Relaxed structures: GaAs

In GaAs, one As atom in 16 was replaced by Ge or Se. All runs used one cell of 32 atoms, in which the atoms and the lattice relaxed.

Ge substituting for As in GaAs (Pa-3), 1 in 16, relaxed in r2SCAN:
{"group": "R3", "cell": {"a": 9.858, "c": 23.984}, "sites": [["As", "3a", 0, 0, 0.1786], ["As", "3a", 0, 0, 0.3202], ["As", "3a", 0, 0, 0.6826], ["As", "9b", 0.022, 0.2604, 0.9401], ["As", "9b", 0.0245, 0.2609, 0.4406], ["As", "9b", 0.0937, 0.6871, 0.7263], ["As", "9b", 0.0963, 0.6897, 0.2264], ["Ga", "3a", 0, 0, 0.0771], ["Ga", "3a", 0, 0, 0.4215], ["Ga", "3a", 0, 0, 0.5804], ["Ga", "3a", 0, 0, 0.9199], ["Ga", "9b", 0.0436, 0.2725, 0.1927], ["Ga", "9b", 0.0448, 0.2735, 0.6935], ["Ga", "9b", 0.1047, 0.7105, 0.9732], ["Ga", "9b", 0.1067, 0.7069, 0.4743], ["Ge", "3a", 0, 0, 0.818]]}

Ge substituting for As in GaAs (Pa-3), 1 in 16, relaxed in PBEsol:
{"group": "R3", "cell": {"a": 9.814, "c": 23.849}, "sites": [["As", "3a", 0, 0, 0.1795], ["As", "3a", 0, 0, 0.319], ["As", "3a", 0, 0, 0.6846], ["As", "9b", 0.0187, 0.2584, 0.9396], ["As", "9b", 0.0221, 0.2599, 0.4402], ["As", "9b", 0.0917, 0.6833, 0.7268], ["As", "9b", 0.0954, 0.6874, 0.2269], ["Ga", "3a", 0, 0, 0.0768], ["Ga", "3a", 0, 0, 0.4214], ["Ga", "3a", 0, 0, 0.5811], ["Ga", "3a", 0, 0, 0.9192], ["Ga", "9b", 0.0436, 0.2723, 0.1927], ["Ga", "9b", 0.0459, 0.2741, 0.6935], ["Ga", "9b", 0.1055, 0.7113, 0.9731], ["Ga", "9b", 0.1059, 0.7068, 0.4746], ["Ge", "3a", 0, 0, 0.8158]]}

Se substituting for As in GaAs (Pa-3), 1 in 16, relaxed in r2SCAN:
{"group": "R3", "cell": {"a": 9.892, "c": 24.139}, "sites": [["As", "3a", 0, 0, 0.1786], ["As", "3a", 0, 0, 0.3214], ["As", "3a", 0, 0, 0.6795], ["As", "9b", 0.0214, 0.2613, 0.4401], ["As", "9b", 0.0235, 0.2617, 0.9397], ["As", "9b", 0.0963, 0.6905, 0.7257], ["As", "9b", 0.097, 0.6917, 0.2275], ["Ga", "3a", 0, 0, 0.0785], ["Ga", "3a", 0, 0, 0.4215], ["Ga", "3a", 0, 0, 0.5795], ["Ga", "3a", 0, 0, 0.9236], ["Ga", "9b", 0.0426, 0.2708, 0.6922], ["Ga", "9b", 0.0433, 0.2711, 0.1926], ["Ga", "9b", 0.0956, 0.7133, 0.4737], ["Ga", "9b", 0.1064, 0.711, 0.974], ["Se", "3a", 0, 0, 0.8211]]}

Se substituting for As in GaAs (Pa-3), 1 in 16, relaxed in PBEsol:
{"group": "R3", "cell": {"a": 9.85, "c": 23.993}, "sites": [["As", "3a", 0, 0, 0.1796], ["As", "3a", 0, 0, 0.3199], ["As", "3a", 0, 0, 0.6816], ["As", "9b", 0.0171, 0.2591, 0.4393], ["As", "9b", 0.02, 0.2601, 0.9389], ["As", "9b", 0.0939, 0.6864, 0.7264], ["As", "9b", 0.0957, 0.6883, 0.2282], ["Ga", "3a", 0, 0, 0.0783], ["Ga", "3a", 0, 0, 0.4211], ["Ga", "3a", 0, 0, 0.5806], ["Ga", "3a", 0, 0, 0.9237], ["Ga", "9b", 0.0449, 0.272, 0.6922], ["Ga", "9b", 0.0452, 0.2716, 0.1924], ["Ga", "9b", 0.0984, 0.7155, 0.4739], ["Ga", "9b", 0.1075, 0.7127, 0.9738], ["Se", "3a", 0, 0, 0.8202]]}
